Computed properties of AuAg3In (R3m)

The starting structure is that of Ag4In (R-3m), with 1/4 of the Ag replaced by Au in one ordered arrangement.

Structure relaxed by PBEsol in the program VASP. Relaxed separately: the machine-learned potential PET-OMAD-S.

Computing times, on virtual CPUs of a shared server
Method | k-points | One run
PBEsol (VASP) | 14×14×14 | 4.7 min on 1 CPU
PET-OMAD-S | n/a | under 1 s on 1 CPU
One run is the wall time to compute the 5-atom cell from scratch, at fixed geometry with those k-points, plus any analysis of its bands, orbitals and charges, which differs between methods.

The density of states is a broadened average over interpolated bands, and can be 20% or more from the value at the Fermi level itself.

Method | Formation energy (eV/atom) | Volume per atom (Å³) | Bulk modulus (GPa) | Density of states at E_F (states/eV per atom)
PBEsol | 0.013 | 17.88 | n/a | 0.28
PET-OMAD-S | 0.020 | 17.84 | 108 | n/a

It has no band gap in PBEsol.

At 0 K, PET-OMAD-S finds no imaginary vibration in a supercell of 80 atoms.

Trigonal, R3m (No. 160, hexagonal axes), with a = 2.970 Å, c = 35.123 Å
Ag 3a (0, 0, 0.4029), 3a (0, 0, 0.8008), 3a (0, 0, 0.5974)
In 3a (0, 0, 0)
Au 3a (0, 0, 0.1989)